Relaxed structures: Cd5Se2Te3

Films of Cd5Se2Te3 with (010) faces were cut to different thicknesses. Each has the bulk's composition, and bare surfaces. Indices refer to the conventional cell of the ordered crystal (Cm). On the cubic axes of the simpler crystal in which Se and Te aren't told apart, (010) is of the type {110}. The in-plane lattice was held at the bulk's, and all atoms relaxed.

The (010) surface of Cd5Se2Te3 (Cm), 4.6 Å film, relaxed in PBE (Quantum ESPRESSO):
20
Lattice="13.6667 0.0005 0 -3.0123 10.7661 0 0 0 15.2838" pbc="T T F"
Te 9.309 1.507 6.122
Te 10.901 5.879 6.131
Te 3.264 3.678 6.183
Se 4.78 7.977 6.445
Se -1.254 10.171 6.435
Cd 11.239 3.276 7.172
Cd 3.554 1.115 7.339
Cd 5.124 5.493 7.281
Cd -0.967 7.702 7.328
Cd 6.569 9.726 7.303
Cd 8.882 6.498 7.945
Cd 13.463 0.111 8.003
Cd 7.372 2.319 7.956
Cd 1.242 4.343 7.981
Cd 2.899 8.659 8.112
Se -0.548 2.594 8.838
Se 7.085 4.788 8.849
Te 8.592 9.061 9.101
Te 5.574 0.496 9.153
Te 0.969 6.89 9.162

The (010) surface of Cd5Se2Te3 (Cm), 6.9 Å film, relaxed in PBE (Quantum ESPRESSO):
30
Lattice="13.6667 0.0005 0 -3.0123 10.7661 0 0 0 17.5676" pbc="T T F"
Te 9.121 1.641 6.255
Te 3.048 3.791 6.26
Te 10.64 5.894 6.25
Se 4.642 7.986 6.435
Se -1.528 10.285 6.426
Cd 3.497 1.114 6.949
Cd -1.052 7.759 6.945
Cd 6.534 9.727 6.942
Cd 11.288 3.267 6.994
Cd 5.164 5.475 7.022
Te 5.533 0.44 8.784
Cd 7.861 2.167 8.784
Se -0.529 2.608 8.784
Cd 1.729 4.177 8.784
Se 7.039 4.789 8.784
Cd 9.346 6.283 8.784
Te 0.945 6.964 8.784
Cd 3.423 8.449 8.784
Te 8.571 9.071 8.784
Cd -2.735 10.748 8.784
Cd 5.164 5.475 10.546
Cd 3.497 1.114 10.619
Cd 11.288 3.267 10.573
Cd -1.052 7.759 10.623
Cd 6.534 9.727 10.625
Se 4.642 7.986 11.132
Se -1.528 10.285 11.142
Te 9.121 1.641 11.312
Te 3.048 3.791 11.308
Te 10.64 5.894 11.318

The (010) surface of Cd5Se2Te3 (Cm), 9.1 Å film, relaxed in PBE (Quantum ESPRESSO):
40
Lattice="13.6667 0.0005 0 -3.0123 10.7661 0 0 0 19.8514" pbc="T T F"
Te 9.14 1.637 6.183
Te 3.075 3.778 6.163
Te 10.689 5.875 6.181
Se 4.668 7.995 6.424
Se -1.534 10.276 6.419
Cd 3.437 1.139 7.056
Cd 11.224 3.274 7.133
Cd 5.082 5.492 7.147
Cd -1.097 7.768 7.066
Cd 6.496 9.77 7.074
Cd 1.578 4.205 8.534
Cd 9.204 6.335 8.545
Cd 7.708 2.231 8.557
Cd 3.314 8.512 8.636
Cd 0.183 0.006 8.68
Te 5.451 0.472 8.886
Se -0.593 2.611 8.891
Se 6.963 4.829 8.877
Te 0.895 6.98 8.884
Te 8.5 9.098 8.919
Te 3.173 3.715 10.933
Te 9.235 1.597 10.968
Te 10.779 5.856 10.966
Se 4.735 7.995 10.96
Se -1.377 10.212 10.975
Cd 11.654 3.129 11.215
Cd 5.51 5.39 11.172
Cd 3.877 0.952 11.306
Cd -0.632 7.614 11.294
Cd 6.906 9.588 11.317
Cd 13.421 0.109 12.705
Cd 2.884 8.657 12.718
Cd 7.243 2.385 12.786
Cd 1.169 4.387 12.777
Cd 8.764 6.522 12.796
Se -0.659 2.612 13.427
Se 6.805 4.893 13.433
Te 5.362 0.491 13.67
Te 0.801 7.02 13.669
Te 8.402 9.162 13.688
